Relaxed structures: LiAgCl2

In LiAgCl2, one Ag atom in 8 was replaced by K, Ni or Hg. All runs used one cell of 32 atoms, in which the atoms and the lattice relaxed.

K substituting for Ag in LiAgCl2 (I41/amd), 1 in 8, relaxed in LDA (VASP):
32
Lattice="5.2756 -5.2776 0.0001 -5.2752 -5.2773 -0.0004 -5.2759 0 -10.4667" pbc="T T T"
Cl -7.806 -5.296 -10.276
Cl -2.775 -5.293 -10.289
Cl -2.628 -7.921 -8.002
Cl -2.633 -2.665 -8
Ag -5.272 -7.926 -7.91
Ag -5.27 -2.635 -7.909
Li -7.868 -5.275 -7.787
Li -2.737 -5.278 -7.795
Cl -5.279 -5.284 -7.646
Cl 0.031 -5.286 -7.596
Cl -2.637 -5.285 -5.351
Cl -7.892 -5.285 -5.339
Li -5.274 -5.275 -5.254
Ag -2.633 -7.923 -5.243
Li -0.007 -5.277 -5.228
Ag -2.633 -2.638 -5.241
Cl 0.007 -7.918 -5.131
Cl 0.007 -2.658 -5.143
Cl -5.268 -5.304 -2.883
Cl 0.007 -5.276 -2.837
Li -0.002 -7.823 -2.687
Li -0.003 -2.689 -2.694
Ag -2.642 -5.282 -2.574
Ag 2.657 -5.281 -2.571
Cl -2.612 -7.922 -2.482
Cl -2.631 -2.649 -2.479
Cl 0.015 -7.781 -0.192
Cl 0.02 -2.747 -0.204
K -0.015 -10.54 -0.007
Li 2.603 -7.883 -0.007
Ag -0.024 -5.256 -0.009
Li 2.611 -2.614 -0.004

Ni substituting for Ag in LiAgCl2 (I41/amd), 1 in 8, spin-polarized, relaxed in LDA (VASP):
{"group": "I-42m", "cell": {"a": 7.286, "c": 21.018}, "sites": [["Ag", "2b", 0, 0, 0.5], ["Ag", "4d", 0, 0.5, 0.25], ["Ag", "8i", 0.2488, 0.2488, 0.1268], ["Cl", "4e", 0, 0, 0.137], ["Cl", "4e", 0, 0, 0.3778], ["Cl", "8h", 0, 0.5, 0.117], ["Cl", "8i", 0.2262, 0.2262, 0.9943], ["Cl", "8i", 0.2424, 0.2424, 0.2599], ["Li", "4c", 0, 0.5, 0], ["Li", "4e", 0, 0, 0.2514], ["Li", "8i", 0.2397, 0.2397, 0.878], ["Ni", "2a", 0, 0, 0]]}

Hg substituting for Ag in LiAgCl2 (I41/amd), 1 in 8, relaxed in LDA (VASP):
32
Lattice="5.2192 -5.2093 0.0075 -5.2807 -5.2708 0.1389 -5.1151 0.1195 -10.5177" pbc="T T T"
Cl -7.59 -5.022 -10.369
Cl -2.605 -5.09 -10.275
Hg -5.127 -10.156 -10.172
Cl -2.314 -2.342 -8.166
Ag -5.147 -8.238 -7.938
Cl -2.667 -7.893 -7.931
Li -7.503 -5.161 -7.78
Li -2.637 -5.46 -7.737
Cl -5.112 -5.169 -7.596
Ag -4.858 -2.698 -7.648
Cl -0.21 -5.479 -7.425
Cl -2.599 0.001 -5.457
Ag -2.778 -2.529 -5.403
Cl -2.708 -5.064 -5.266
Cl 0.003 -2.555 -5.216
Ag -2.731 -7.76 -5.132
Li -5.303 -5.231 -5.129
Li -0.031 -5.071 -5.133
Cl -0.193 -7.854 -4.914
Cl 0.007 -5.12 -2.789
Cl -5.261 -5.272 -2.7
Li -0.02 -2.557 -2.672
Li 0.039 -7.846 -2.553
Ag -2.629 -5.244 -2.571
Ag 2.64 -5.195 -2.622
Cl -2.598 -2.579 -2.485
Cl -2.714 -7.867 -2.325
Cl 0.013 -7.553 -0.162
Li 2.621 -7.756 0.016
Ag 0.025 -5.066 0.018
Cl -0.007 -2.572 -0.033
Li -2.682 -7.764 0.08
